Relaxed structures: LuBiO3

Films of LuBiO3 with (11-20) faces were cut to different thicknesses. Each has the bulk's composition, and bare surfaces. Indices refer to the conventional cell of the ordered crystal (R3c). The in-plane lattice was held at the bulk's, and all atoms relaxed.

LuBiO3 (R3c), relaxed in r2SCAN+D4:
{"group": "R3c", "cell": {"a": 5.936, "c": 14.779}, "sites": [["Bi", "6a", 0, 0, 0.2883], ["Lu", "6a", 0, 0, 0.0023], ["O", "18b", 0.0896, 0.3705, 0.0601]]}

The (11-20) surface of LuBiO3 (R3c), 5.9 Å film, relaxed in HSE06:
20
Lattice="8.5731 -0.0264 0 -0.1648 6.1245 0 0 0 18.5967" pbc="T T F"
O 6.698 2.227 7.032
Bi 6.589 6.052 7.014
O 4.841 4.882 7.209
Lu 5.002 2.974 8.193
O 8.39 5.09 8.151
Bi 2.438 5.263 8.312
O 1.766 3.048 8.447
Lu 8.176 2.958 8.419
O 3.843 1.219 8.9
O 6.558 0.514 9.023
O 6.475 3.577 9.573
O 3.761 4.282 9.697
O 1.683 6.11 10.149
Lu 8.094 6.02 10.178
Bi 2.521 2.201 10.285
O 8.472 2.028 10.446
Lu 4.92 6.036 10.403
O 4.923 1.82 11.388
Bi 6.671 2.99 11.583
O 6.615 5.289 11.565

The (11-20) surface of LuBiO3 (R3c), 5.9 Å film, relaxed in PBEsol:
20
Lattice="8.4075 0.0008 0 -0.1426 5.9933 0 0 0 18.5967" pbc="T T F"
O 6.594 2.248 6.982
Bi 6.469 5.944 6.993
O 4.678 4.783 7.228
O 8.251 5.022 8.119
Lu 4.916 2.89 8.223
Bi 2.415 5.175 8.263
O 1.761 2.931 8.391
Lu 8.04 2.892 8.423
O 3.785 1.146 8.877
O 6.448 0.633 9.018
O 6.377 3.63 9.578
O 3.714 4.143 9.72
O 1.69 5.927 10.205
Lu 7.969 5.889 10.174
Bi 2.487 2.179 10.333
Lu 4.844 5.887 10.373
O 8.323 2.025 10.478
O 4.749 1.786 11.369
Bi 6.54 2.948 11.603
O 6.523 5.245 11.615

The (11-20) surface of LuBiO3 (R3c), 5.9 Å film, relaxed in r2SCAN:
20
Lattice="8.4817 0.0182 0 -0.1315 6.0378 0 0 0 18.5967" pbc="T T F"
O 6.659 2.277 6.994
Bi 6.55 5.999 6.984
O 4.783 4.831 7.265
O 8.315 5.073 8.119
Lu 4.979 2.913 8.234
Bi 2.448 5.22 8.275
Lu 8.107 2.946 8.424
O 1.761 2.967 8.426
O 3.801 1.168 8.885
O 6.497 0.633 9.001
O 6.432 3.652 9.595
O 3.735 4.187 9.712
O 1.695 5.986 10.17
Lu 8.041 5.965 10.173
Bi 2.514 2.201 10.322
Lu 4.913 5.932 10.363
O 8.381 2.054 10.478
O 4.848 1.812 11.331
Bi 6.615 2.98 11.613
O 6.593 5.296 11.603

The (11-20) surface of LuBiO3 (R3c), 5.9 Å film, relaxed in r2SCAN+D4:
20
Lattice="8.44 0.0356 0 -0.1183 5.9997 0 0 0 18.5967" pbc="T T F"
O 6.637 2.289 6.978
Bi 6.53 5.974 6.975
O 4.762 4.812 7.285
O 8.281 5.063 8.107
Lu 4.965 2.888 8.248
Bi 2.447 5.195 8.264
O 1.759 2.94 8.424
Lu 8.074 2.937 8.425
O 3.779 1.153 8.883
O 6.47 0.677 8.992
O 6.411 3.676 9.604
O 3.72 4.153 9.714
O 1.7 5.939 10.172
Lu 8.014 5.937 10.172
Bi 2.506 2.195 10.333
Lu 4.906 5.888 10.349
O 8.34 2.063 10.489
O 4.821 1.812 11.312
Bi 6.589 2.974 11.622
O 6.578 5.289 11.618

The (11-20) surface of LuBiO3 (R3c), 8.8 Å film, relaxed in HSE06:
30
Lattice="8.5731 -0.0264 0 -0.1648 6.1245 0 0 0 21.5441" pbc="T T F"
O 4.014 5.124 6.627
O 8.193 0.87 7.052
O 1.841 3.528 7.327
Bi 2.282 5.571 7.608
Lu 4.22 3.284 7.688
O 6.344 3.399 7.734
Lu 8.453 2.798 7.853
Bi 6.665 5.765 7.976
O 3.564 1.661 9.127
O 8.307 4.914 9.059
O 3.512 4.655 9.269
O 0.379 2.023 9.762
O 6.456 0.532 10.197
Bi 2.325 2.613 10.531
Lu 4.303 0.043 10.711
Lu 0.016 0.057 10.833
Bi 6.612 2.6 11.013
O 2.169 0.545 11.347
O 4.666 2.01 11.782
O 7.799 4.642 12.275
O 7.85 1.648 12.417
O 4.02 4.927 12.485
Bi 2.379 5.778 13.568
Lu 4.167 2.811 13.691
O 2.057 3.412 13.81
Lu -0.067 3.297 13.856
Bi 6.569 5.558 13.936
O 6.128 3.515 14.217
O 3.906 0.884 14.492
O 8.301 5.111 14.917

The (11-20) surface of LuBiO3 (R3c), 8.8 Å film, relaxed in PBEsol:
30
Lattice="8.4075 0.0008 0 -0.1426 5.9933 0 0 0 21.5441" pbc="T T F"
O 8.296 0.861 7.021
O 4.111 5.259 7.115
O 1.883 3.513 7.187
Lu 4.039 3.253 7.825
Bi 2.066 5.607 7.761
Lu -0.014 2.764 7.861
O 6.233 3.262 7.895
Bi 6.568 5.658 7.879
O -0.04 4.826 9.024
O 3.343 1.562 9.2
O 3.263 4.389 9.514
O 0.266 2.004 9.817
O 6.271 0.372 10.024
Lu 4.206 0.019 10.712
Lu 0.002 0.019 10.832
Bi 2.33 2.653 10.768
Bi 6.534 2.653 10.777
O 2.068 0.372 11.52
O 4.47 2.004 11.727
O 7.467 4.389 12.03
O 7.546 1.562 12.344
O 4.164 4.826 12.52
O 2.029 3.262 13.649
Lu 4.19 2.764 13.683
Lu 8.243 3.254 13.719
Bi 2.364 5.657 13.665
Bi 6.27 5.607 13.783
O 6.087 3.514 14.357
O -0.093 5.259 14.43
O 4.092 0.861 14.523

The (11-20) surface of LuBiO3 (R3c), 8.8 Å film, relaxed in r2SCAN:
30
Lattice="8.4817 0.0182 0 -0.1315 6.0378 0 0 0 21.5441" pbc="T T F"
O 4.056 5.183 6.792
O 8.208 0.882 7.016
O 1.864 3.505 7.243
Lu 4.144 3.253 7.722
Bi 2.213 5.576 7.666
Lu 8.417 2.8 7.842
O 6.28 3.327 7.793
Bi 6.622 5.734 7.931
O 8.311 4.866 9.037
O 3.499 1.636 9.171
O 3.409 4.54 9.358
O 0.373 1.997 9.763
O 6.374 0.507 10.135
Bi 2.316 2.643 10.624
Lu 4.261 0.042 10.723
Lu 0.02 0.033 10.821
Bi 6.557 2.652 10.92
O 2.133 0.497 11.41
O 4.614 2.006 11.782
O 7.649 4.549 12.187
O 7.74 1.645 12.373
O 4.07 4.857 12.507
Bi 2.381 5.725 13.614
Lu 4.176 2.791 13.702
O 2.04 3.318 13.751
Lu 8.384 3.262 13.822
Bi 6.454 5.585 13.879
O 6.105 3.514 14.301
O 3.967 0.873 14.528
O 8.297 5.192 14.752

The (11-20) surface of LuBiO3 (R3c), 8.8 Å film, relaxed in r2SCAN+D4:
30
Lattice="8.44 0.0356 0 -0.1183 5.9997 0 0 0 21.5441" pbc="T T F"
O 4.061 5.197 6.849
O 8.196 0.879 7.005
O 1.871 3.495 7.219
Lu 4.117 3.239 7.73
Bi 2.188 5.569 7.689
Lu -0.046 2.761 7.834
O 6.258 3.31 7.801
Bi 6.599 5.712 7.921
O 8.302 4.843 9.034
O 3.475 1.63 9.185
O 3.374 4.498 9.383
O 0.374 1.982 9.758
O 6.34 0.502 10.117
Bi 2.307 2.647 10.648
Lu 4.242 0.044 10.725
Lu 0.022 0.026 10.819
Bi 6.527 2.665 10.896
O 2.12 0.484 11.427
O 4.594 1.999 11.786
O 7.594 4.516 12.161
O 7.695 1.648 12.359
O 4.082 4.826 12.51
Bi 2.379 5.694 13.623
Lu 4.174 2.779 13.71
O 2.038 3.292 13.744
Lu 8.337 3.257 13.814
Bi 6.408 5.587 13.855
O 6.091 3.513 14.325
O 3.976 0.861 14.539
O 8.281 5.215 14.695

The (11-20) surface of LuBiO3 (R3c), 11.8 Å film, relaxed in HSE06:
40
Lattice="8.5731 -0.0264 0 -0.1648 6.1245 0 0 0 24.4916" pbc="T T F"
O 4.052 5.141 6.718
O 8.231 0.869 7.029
O 1.893 3.515 7.37
Lu 4.223 3.238 7.736
Bi 2.324 5.554 7.716
Lu 8.473 2.795 7.815
O 6.343 3.305 7.81
Bi 6.656 5.781 7.921
O 8.281 4.897 9.003
O 3.65 1.627 9.148
O 3.576 4.593 9.358
O 0.057 2.07 9.796
O 6.372 0.488 10.115
Lu 4.29 0.044 10.743
Bi 2.503 2.58 10.684
Bi 6.734 2.587 10.727
Lu 0.019 0.017 10.766
O 2.101 0.461 11.2
O 4.353 2.091 11.824
O 7.654 4.607 12.168
O 7.737 1.544 12.323
O 4.271 5.154 12.667
O 2.019 3.523 13.292
Lu -0.064 3.08 13.726
Lu 4.208 3.106 13.749
Bi 2.421 5.642 13.808
Bi 6.651 5.65 13.765
O 6.29 3.55 14.377
O -0.025 5.132 14.695
O 3.658 1.531 15.133
O 3.567 4.689 15.343
O 8.363 1.835 15.489
Bi 6.738 2.719 16.571
O 6.425 0.243 16.681
Lu 8.391 5.857 16.676
Lu 4.306 0.176 16.756
Bi 2.407 2.492 16.776
O 1.975 0.452 17.122
O 8.148 3.931 17.463
O 4.134 2.079 17.774

The (11-20) surface of LuBiO3 (R3c), 11.8 Å film, relaxed in PBEsol:
40
Lattice="8.4075 0.0008 0 -0.1426 5.9933 0 0 0 24.4916" pbc="T T F"
O 4.069 5.2 6.942
O 8.252 0.827 7.032
O 1.89 3.477 7.309
Lu 4.08 3.205 7.803
Bi 2.193 5.581 7.805
Lu -0.035 2.742 7.859
O 6.229 3.216 7.877
Bi 6.549 5.662 7.888
O 3.488 1.534 9.148
O 8.227 4.764 9.051
O 3.459 4.422 9.496
O 0.168 1.989 9.823
O 6.248 0.458 10.038
Bi 2.344 2.613 10.715
Bi 6.506 2.627 10.718
Lu 4.209 0.06 10.768
Lu 8.263 5.983 10.797
O 2.061 0.396 11.349
O 4.415 2.1 11.784
O 7.431 4.479 12.166
O 7.503 1.483 12.325
O 4.344 5.097 12.708
O 1.989 3.393 13.142
Lu 8.334 2.986 13.695
Lu 4.137 3.057 13.723
Bi 2.272 5.61 13.777
Bi 6.435 5.624 13.774
O 6.176 3.455 14.454
O 0.097 4.986 14.668
O 3.53 1.425 14.996
O 3.417 4.531 15.344
O 8.298 1.768 15.44
O 6.3 0.219 16.614
Bi 6.62 2.666 16.603
Lu -0.106 5.738 16.632
Lu 4.152 0.208 16.689
Bi 2.264 2.585 16.686
O 1.961 0.48 17.182
O 4.141 2.203 17.549
O 8.181 3.824 17.46

The (11-20) surface of LuBiO3 (R3c), 11.8 Å film, relaxed in r2SCAN:
40
Lattice="8.4817 0.0182 0 -0.1315 6.0378 0 0 0 24.4916" pbc="T T F"
O 4.05 5.172 6.799
O 8.252 0.855 7.026
O 1.9 3.489 7.345
Lu 4.159 3.216 7.744
Lu -0.055 2.765 7.828
O 6.29 3.261 7.808
Bi 2.272 5.57 7.758
Bi 6.613 5.734 7.898
O 8.237 4.828 9.033
O 3.574 1.585 9.137
O 3.556 4.501 9.417
O 0.12 2.019 9.802
O 6.307 0.505 10.075
Bi 2.43 2.608 10.684
Bi 6.615 2.639 10.713
Lu 0.013 0.003 10.782
Lu 4.255 0.061 10.758
O 2.087 0.438 11.27
O 4.394 2.111 11.793
O 7.549 4.567 12.175
O 7.614 1.549 12.316
O 4.328 5.13 12.698
O 2.021 3.457 13.222
Lu -0.053 3.022 13.709
Lu 4.19 3.08 13.734
Bi 2.364 5.627 13.807
Bi 6.549 5.658 13.779
O 6.241 3.524 14.417
O 0.054 5.038 14.69
O 3.622 1.482 15.074
O 3.508 4.604 15.354
O 8.303 1.809 15.458
Bi 6.679 2.715 16.594
Lu 4.225 0.197 16.747
O 6.355 0.242 16.683
Bi 2.338 2.552 16.733
Lu -0.121 5.784 16.664
O 1.966 0.47 17.146
O 8.186 3.874 17.466
O 4.116 2.153 17.693

The (11-20) surface of LuBiO3 (R3c), 11.8 Å film, relaxed in r2SCAN+D4:
40
Lattice="8.44 0.0356 0 -0.1183 5.9997 0 0 0 24.4916" pbc="T T F"
O 4.04 5.18 6.83
O 8.244 0.841 7.026
O 1.9 3.477 7.336
Lu 4.134 3.204 7.743
Lu -0.041 2.738 7.825
O 6.268 3.255 7.792
Bi 2.25 5.566 7.783
Bi 6.588 5.707 7.898
O 8.209 4.796 9.047
O 3.55 1.576 9.14
O 3.547 4.464 9.435
O 0.132 1.998 9.8
O 6.278 0.513 10.069
Bi 2.412 2.615 10.689
Bi 6.579 2.651 10.708
Lu 4.239 0.067 10.762
Lu -0.105 5.996 10.788
O 2.081 0.434 11.288
O 4.39 2.116 11.784
O 7.51 4.551 12.18
O 7.569 1.551 12.312
O 4.331 5.116 12.707
O 2.022 3.433 13.204
Lu -0.045 2.996 13.704
Lu 4.18 3.067 13.729
Bi 2.353 5.615 13.802
Bi 6.519 5.651 13.783
O 6.219 3.513 14.423
O 0.073 4.998 14.692
O 3.607 1.464 15.056
O 8.269 1.796 15.444
O 3.491 4.576 15.352
Bi 6.648 2.707 16.594
Lu 4.193 0.204 16.748
O 6.328 0.255 16.7
Bi 2.309 2.566 16.709
Lu -0.1 5.738 16.667
O 1.96 0.477 17.156
O 8.185 3.841 17.465
O 4.099 2.18 17.662
